Relaxed structures: PtTe2

A uniaxial stress strained a sheet of PtTe2 along a shortest lattice vector. Positive strain is tensile. The atoms and the rest of the lattice relaxed, so that the only stress is the imposed one.

A sheet of PtTe2, relaxed in PBE (Quantum ESPRESSO):
3
Lattice="4.0334 0 0 -2.0167 3.493 0 0 0 15.6518" pbc="T T F"
Te 0 2.329 6.428
Pt 0 0 7.826
Te 2.017 1.164 9.224

A sheet of PtTe2, relaxed in r2SCAN (GPAW):
3
Lattice="3.9701 0 0 -1.9851 3.4382 0 0 0 15.6518" pbc="T T F"
Te 0 2.292 6.429
Pt 0 0 7.826
Te 1.985 1.146 9.223

A sheet of PtTe2, +0.75% uniaxial strain along a shortest lattice vector, relaxed in PBE (Quantum ESPRESSO):
3
Lattice="4.0633 0 0 -2.0317 3.4857 0 0 0 15.6518" pbc="T T F"
Te 0 2.331 6.433
Pt 0 0 7.826
Te 2.032 1.155 9.219

A sheet of PtTe2, +0.75% uniaxial strain along a shortest lattice vector, relaxed in PBEsol (GPAW):
3
Lattice="3.992 0 0 -1.996 3.4239 0 0 0 15.6518" pbc="T T F"
Te 0 2.289 6.456
Pt 0 0 7.826
Te 1.996 1.134 9.196

A sheet of PtTe2, +0.75% uniaxial strain along a shortest lattice vector, relaxed in r2SCAN (GPAW):
3
Lattice="4.0004 0 0 -2.0002 3.4312 0 0 0 15.6518" pbc="T T F"
Te 0 2.294 6.434
Pt 0 0 7.826
Te 2 1.137 9.218

A sheet of PtTe2, +1.5% uniaxial strain along a shortest lattice vector, relaxed in PBE (Quantum ESPRESSO):
3
Lattice="4.0936 0 0 -2.0468 3.4785 0 0 0 15.6518" pbc="T T F"
Te 0 2.332 6.439
Pt 0 0 7.826
Te 2.047 1.146 9.213

A sheet of PtTe2, +1.5% uniaxial strain along a shortest lattice vector, relaxed in PBEsol (GPAW):
3
Lattice="4.0217 0 0 -2.0108 3.4167 0 0 0 15.6518" pbc="T T F"
Te 0 2.291 6.462
Pt 0 0 7.826
Te 2.011 1.125 9.19

A sheet of PtTe2, +1.5% uniaxial strain along a shortest lattice vector, relaxed in r2SCAN (GPAW):
3
Lattice="4.0301 0 0 -2.0151 3.424 0 0 0 15.6518" pbc="T T F"
Te 0 2.295 6.439
Pt 0 0 7.826
Te 2.015 1.129 9.213

A sheet of PtTe2, +2.25% uniaxial strain along a shortest lattice vector, relaxed in PBE (Quantum ESPRESSO):
3
Lattice="4.1238 0 0 -2.0619 3.4716 0 0 0 15.6518" pbc="T T F"
Te 0 2.334 6.444
Pt 0 0 7.826
Te 2.062 1.138 9.207

A sheet of PtTe2, +2.25% uniaxial strain along a shortest lattice vector, relaxed in PBEsol (GPAW):
3
Lattice="4.0514 0 0 -2.0257 3.4093 0 0 0 15.6518" pbc="T T F"
Te 0 2.293 6.467
Pt 0 0 7.826
Te 2.026 1.116 9.185

A sheet of PtTe2, +2.25% uniaxial strain along a shortest lattice vector, relaxed in r2SCAN (GPAW):
3
Lattice="4.0599 0 0 -2.03 3.417 0 0 0 15.6518" pbc="T T F"
Te 0 2.296 6.444
Pt 0 0 7.826
Te 2.03 1.121 9.208

A sheet of PtTe2, +2.25% uniaxial strain along a shortest lattice vector, other dimensions held, relaxed in PBE (Quantum ESPRESSO):
3
Lattice="4.1238 0 0 -2.0619 3.4928 0 0 0 15.6518" pbc="T T F"
Te 0 2.344 6.451
Pt 0 0 7.826
Te 2.062 1.149 9.201

A sheet of PtTe2, +2.25% uniaxial strain along a shortest lattice vector, other dimensions held, relaxed in PBEsol (GPAW):
3
Lattice="4.0514 0 0 -2.0257 3.4314 0 0 0 15.6518" pbc="T T F"
Te 0 2.303 6.474
Pt 0 0 7.826
Te 2.026 1.129 9.178

A sheet of PtTe2, +2.25% uniaxial strain along a shortest lattice vector, other dimensions held, relaxed in r2SCAN (GPAW):
3
Lattice="4.0599 0 0 -2.03 3.4386 0 0 0 15.6518" pbc="T T F"
Te 0 2.306 6.45
Pt 0 0 7.826
Te 2.03 1.132 9.202
